Orthorhombic CaPb2F6 from first principles

CaPb2F6 was built from SrPb2F6 (Immm) by replacing Sr by Ca.

Structure relaxed by r2SCAN in our DFT code. Also run on that structure: the hybrid HSE06 (our DFT code) and the hybrid HISS+SOC (our DFT code). Relaxed separately: PBEsol (our DFT code).

Computing times, on virtual CPUs of a shared AMD EPYC server
Method | k-points | One run
r2SCAN (our DFT code) | 6×6×6 | 37 s on 1 CPU
PBEsol (our DFT code) | 6×6×6 | 25 s on 1 CPU
r2SCAN+rVV10 (our DFT code) | 6×6×6 | 25 s on 1 CPU
HSE06 (our DFT code) | 3×3×3 | 33 s on 1 CPU
HISS+SOC (our DFT code) | 3×3×3 | 1.9 min on 2 CPUs
RPA@r2SCAN (VASP) | n/a | not given
HSE06+BSE (VASP) | 5×5×5 | not given
One run is the wall time to compute the 9-atom cell from scratch, at fixed geometry with those k-points, plus any analysis of its bands, orbitals and charges, which differs between methods. The time of a method with +BSE in its name includes its semilocal bands and screening, but not the run whose gap it borrows. The RPA's time for a cell covers about twenty starts of its program, on the primitive cell and several k-meshes, which count as one run.

HISS is a doubly range-separated hybrid on PBE, with exact exchange only at middle range.

The crystal is orthorhombic (Immm). Its primitive cell in extended XYZ format, in Å:
9
Lattice="-4.0808 0 0 0 5.7771 0 2.0404 -2.8886 -6.0999" pbc="T T T"
F -2.04 4.435 0
F -2.04 1.342 0
F -2.04 -1.499 -4.191
F 0 4.388 -1.909
F -2.04 1.499 -4.191
F 0 1.39 -1.909
Ca 0 0 0
Pb -2.04 2.889 -1.992
Pb 0 0 -4.108

Ca has 8 F at 2.36 to 2.44 Å; Pb has 8 F at 2.52 to 2.60 Å.

Property | Method and value
Band gap (eV) | r2SCAN gives 4.88, HSE06 gives 5.78, PBEsol gives 4.34, HISS+SOC gives 5.99
Formation energy (eV/atom) | r2SCAN gives −3.109, PBEsol gives −2.866
Volume per atom (Å³) | r2SCAN gives 15.98, PBEsol gives 15.81
Mean static permittivity | r2SCAN gives 19.0, PBEsol gives 19.1
Bulk modulus (GPa) | PBEsol gives 78
Harmonic-mean electron mass (m_e) | r2SCAN gives 0.736, PBEsol gives 0.739
Harmonic-mean hole mass (m_e) | r2SCAN gives 3.01, PBEsol gives 3.02
Long-wavelength refractive index | r2SCAN gives 1.70, PBEsol gives 1.75

In r2SCAN the gap is indirect; the valence edge is mainly F p and Pb s; the conduction edge is mainly Pb p. Excitons were added by the Bethe-Salpeter equation (HSE06+BSE, in VASP), on PBEsol bands moved rigidly to the gap of HSE06. In tests, such excitons' binding energies lay up to 35% above those of published calculations. The ions are held still. In a polar crystal their screening weakens the real binding, at times severalfold if it is well under 1 eV. The equation's k-mesh and limited bands can put its refractive index 5% off, or 10% near the absorption edge. HSE06's gap is often 1 to 3 eV too narrow in a wide-gap crystal, and about 1 eV in a thin film, which puts the excitons too low by as much, and an index up to 15% too high. In HSE06+BSE, the lowest direct exciton's binding energy is 0.93 eV, the lowest bright exciton's energy is 5.16 eV and the mean refractive index at 589 nm is 1.89. The binding energy counts from the smallest direct gap, and that exciton is dark or weak.

At 0 K, r2SCAN finds no imaginary vibration at the zone centre. The RPA's numerical error is about 5 meV per atom in a crystal with a clear gap and 15 in one without, or at times three times that, so it doesn't resolve smaller differences. In RPA@r2SCAN (VASP), at the r2SCAN geometry, this crystal's formation energy from the elements is −3.008 eV/atom.